Relaxed structures: Ba4Mg2RhCu

One point defect at a time was put into Ba4Mg2RhCu: Mg vacancy (next to 3 Rh); Rh-on-Mg antisite (next to 3 Rh). The perfect cell has 32 atoms. Its lattice was held, and the atoms relaxed.

Ba4Mg2RhCu (P-6m2), relaxed in r2SCAN:
{"group": "P-6m2", "cell": {"a": 4.659, "c": 17.53}, "sites": [["Ba", "2g", 0, 0, 0.1227], ["Ba", "2i", "2/3", "1/3", 0.3689], ["Cu", "1d", "1/3", "2/3", 0.5], ["Mg", "1b", 0, 0, 0.5], ["Mg", "1e", "2/3", "1/3", 0], ["Rh", "1c", "1/3", "2/3", 0]]}

Ba4Mg2RhCu (P-6m2), relaxed in PBEsol:
{"group": "P-6m2", "cell": {"a": 4.603, "c": 16.675}, "sites": [["Ba", "2g", 0, 0, 0.1251], ["Ba", "2i", "2/3", "1/3", 0.3661], ["Cu", "1d", "1/3", "2/3", 0.5], ["Mg", "1b", 0, 0, 0.5], ["Mg", "1e", "2/3", "1/3", 0], ["Rh", "1c", "1/3", "2/3", 0]]}

Ba4Mg2RhCu (P-6m2), relaxed in r2SCAN+rVV10:
{"group": "P-6m2", "cell": {"a": 4.628, "c": 17.305}, "sites": [["Ba", "2g", 0, 0, 0.1242], ["Ba", "2i", "2/3", "1/3", 0.3672], ["Cu", "1d", "1/3", "2/3", 0.5], ["Mg", "1b", 0, 0, 0.5], ["Mg", "1e", "2/3", "1/3", 0], ["Rh", "1c", "1/3", "2/3", 0]]}

A neutral Mg vacancy (next to 3 Rh) in Ba4Mg2RhCu (P-6m2), 32-atom cell, relaxed in r2SCAN:
{"group": "P-6m2", "cell": {"a": 9.317, "c": 17.53}, "sites": [["Ba", "2g", 0, 0, 0.3695], ["Ba", "2i", "2/3", "1/3", 0.1186], ["Ba", "6n", 0.1543, 0.3086, 0.114], ["Ba", "6n", 0.5001, 0.0002, 0.367], ["Cu", "1d", "1/3", "2/3", 0.5], ["Cu", "3k", 0.3332, 0.1666, 0.5], ["Mg", "1f", "2/3", "1/3", 0.5], ["Mg", "3j", 0.0039, 0.5019, 0], ["Mg", "3k", 0.1675, 0.335, 0.5], ["Rh", "1c", "1/3", "2/3", 0], ["Rh", "3j", 0.3506, 0.1753, 0]]}

A neutral Mg vacancy (next to 3 Rh) in Ba4Mg2RhCu (P-6m2), 32-atom cell, relaxed in PBEsol:
{"group": "P-6m2", "cell": {"a": 9.207, "c": 16.675}, "sites": [["Ba", "2g", 0, 0, 0.3674], ["Ba", "2i", "2/3", "1/3", 0.1214], ["Ba", "6n", 0.0003, 0.5001, 0.3639], ["Ba", "6n", 0.1533, 0.3065, 0.1166], ["Cu", "1d", "1/3", "2/3", 0.5], ["Cu", "3k", 0.3331, 0.1666, 0.5], ["Mg", "1f", "2/3", "1/3", 0.5], ["Mg", "3j", 0.0041, 0.502, 0], ["Mg", "3k", 0.1677, 0.3353, 0.5], ["Rh", "1c", "1/3", "2/3", 0], ["Rh", "3j", 0.3454, 0.1727, 0]]}

A neutral Mg vacancy (next to 3 Rh) in Ba4Mg2RhCu (P-6m2), 32-atom cell, relaxed in r2SCAN+rVV10:
{"group": "P-6m2", "cell": {"a": 9.255, "c": 17.305}, "sites": [["Ba", "2h", "1/3", "2/3", 0.1202], ["Ba", "2i", "2/3", "1/3", 0.3682], ["Ba", "6n", 0.1668, 0.3335, 0.365], ["Ba", "6n", 0.3588, 0.1794, 0.1153], ["Cu", "1b", 0, 0, 0.5], ["Cu", "3k", 0.5001, 0.0002, 0.5], ["Mg", "1d", "1/3", "2/3", 0.5], ["Mg", "3j", 0.1649, 0.3297, 0], ["Mg", "3k", 0.3312, 0.1656, 0.5], ["Rh", "1a", 0, 0, 0], ["Rh", "3j", 0.0149, 0.5074, 0]]}

A neutral Rh-on-Mg antisite (next to 3 Rh) in Ba4Mg2RhCu (P-6m2), 32-atom cell, relaxed in r2SCAN:
{"group": "P-6m2", "cell": {"a": 9.317, "c": 17.53}, "sites": [["Ba", "2g", 0, 0, 0.3706], ["Ba", "2i", "2/3", "1/3", 0.123], ["Ba", "6n", 0.156, 0.3121, 0.1182], ["Ba", "6n", 0.5004, 0.0007, 0.3677], ["Cu", "1d", "1/3", "2/3", 0.5], ["Cu", "3k", 0.333, 0.1665, 0.5], ["Mg", "1f", "2/3", "1/3", 0.5], ["Mg", "3j", 0.5012, 0.0025, 0], ["Mg", "3k", 0.168, 0.3359, 0.5], ["Rh", "1a", 0, 0, 0], ["Rh", "1c", "1/3", "2/3", 0], ["Rh", "3j", 0.3292, 0.1646, 0]]}

A neutral Rh-on-Mg antisite (next to 3 Rh) in Ba4Mg2RhCu (P-6m2), 32-atom cell, relaxed in PBEsol:
{"group": "P-6m2", "cell": {"a": 9.207, "c": 16.675}, "sites": [["Ba", "2g", 0, 0, 0.3687], ["Ba", "2i", "2/3", "1/3", 0.1229], ["Ba", "6n", 0.155, 0.31, 0.1207], ["Ba", "6n", 0.5004, 0.0008, 0.3646], ["Cu", "1d", "1/3", "2/3", 0.5], ["Cu", "3k", 0.333, 0.1665, 0.5], ["Mg", "1f", "2/3", "1/3", 0.5], ["Mg", "3j", 0.0006, 0.5003, 0], ["Mg", "3k", 0.1681, 0.3363, 0.5], ["Rh", "1a", 0, 0, 0], ["Rh", "1c", "1/3", "2/3", 0], ["Rh", "3j", 0.3329, 0.1665, 0]]}

A neutral Rh-on-Mg antisite (next to 3 Rh) in Ba4Mg2RhCu (P-6m2), 32-atom cell, relaxed in r2SCAN+rVV10:
{"group": "P-6m2", "cell": {"a": 9.255, "c": 17.305}, "sites": [["Ba", "2g", 0, 0, 0.3691], ["Ba", "2i", "2/3", "1/3", 0.1246], ["Ba", "6n", 0.1563, 0.3126, 0.1199], ["Ba", "6n", 0.5003, 0.0006, 0.3659], ["Cu", "1d", "1/3", "2/3", 0.5], ["Cu", "3k", 0.333, 0.1665, 0.5], ["Mg", "1f", "2/3", "1/3", 0.5], ["Mg", "3j", 0.5011, 0.0022, 0], ["Mg", "3k", 0.168, 0.336, 0.5], ["Rh", "1a", 0, 0, 0], ["Rh", "1c", "1/3", "2/3", 0], ["Rh", "3j", 0.3289, 0.1645, 0]]}
